Computed properties of Li2LaInO4 (I-42m)

Li2LaInO4 was modelled from Li2LaAlO4 (I-42m) by replacing Al by In.

Method
Our DFT code relaxed the cell in r2SCAN, with our DFT code's soft PAW datasets, plane waves to 500 eV, Gaussian smearing of 0.02 eV. A copy was also relaxed with the hybrid HSE06 (VASP) and PBEsol (our DFT code).

Computing times, on virtual CPUs of a shared AMD EPYC server
Method | k-points | One run
r2SCAN (our DFT code) | 6×6×6 | 27 s on 1 CPU
PBEsol (our DFT code) | 6×6×6 | 19 s on 1 CPU
r2SCAN+D3(BJ)-ATM (our DFT code) | 6×6×6 | 19 s on 1 CPU
HSEsol (our DFT code) | 3×3×3 | 37 s on 1 CPU
HSE06 (VASP) | 3×3×3 | not given
RPA@r2SCAN (VASP) | n/a | not given
One run is the wall time to compute the 8-atom cell from scratch, at fixed geometry with those k-points, plus any analysis of its bands, orbitals and charges, which differs between methods. Semilocal runs correct the energies, forces and stresses of HSEsol (our DFT code) and HSE06 (VASP) for a coarse k-mesh, and a single run's time leaves them out. The RPA's time for a cell covers about twenty starts of its program, on the primitive cell and several k-meshes, which count as one run.

The HSE06 k-mesh is coarse, which can put its gap about 0.05 eV off.

Properties
Property | r2SCAN | HSE06 | PBEsol
Band gap (eV) | 3.70 | 4.70 | 3.06
Formation energy (eV/atom) | −2.449 | −2.346 | −2.281
Volume per atom (Å³) | 12.52 | 12.53 | 12.33
Mean static permittivity | 14.7 | n/a | 15.5
Bulk modulus (GPa) | n/a | n/a | 93
Harmonic-mean electron mass (m_e) | 0.523 | 0.512 | 0.518

In r2SCAN the gap is nearly direct; the valence edge is mainly O p. GAM in the program VASP disagrees on the volume per atom, giving 13.51 Å³.

Stability
At 0 K, r2SCAN finds no imaginary vibration at the zone centre, though the machine-learned potential MACE-MPA-0 finds it unstable, with imaginary vibration in a supercell of 64 atoms (down to 29i cm⁻¹). The RPA's numerical error is about 5 meV per atom in a crystal with a clear gap and 15 in one without, or at times three times that, so it doesn't resolve smaller differences. In RPA@r2SCAN (VASP), at the r2SCAN geometry, this crystal's formation energy from the elements is −2.455 eV/atom.

Structure
The crystal is tetragonal (I-42m). Its primitive cell in fractional coordinates:
a, b, c = 5.135, 5.135, 5.135 Å; α, β, γ = 116.51°, 116.51°, 96.17°
Li 0.75 0.25 0.5
Li 0.25 0.75 0.5
O 0.5589 0.5589 0.4508
O 0.4411 0.8919 0
O 0.1081 0.1081 0.5492
O 0.8919 0.4411 0
In 0.5 0.5 0
La 0 0 0

Li has 4 O at 2.00 Å; La has 4 O at 2.39 Å; In has 4 O at 2.07 Å.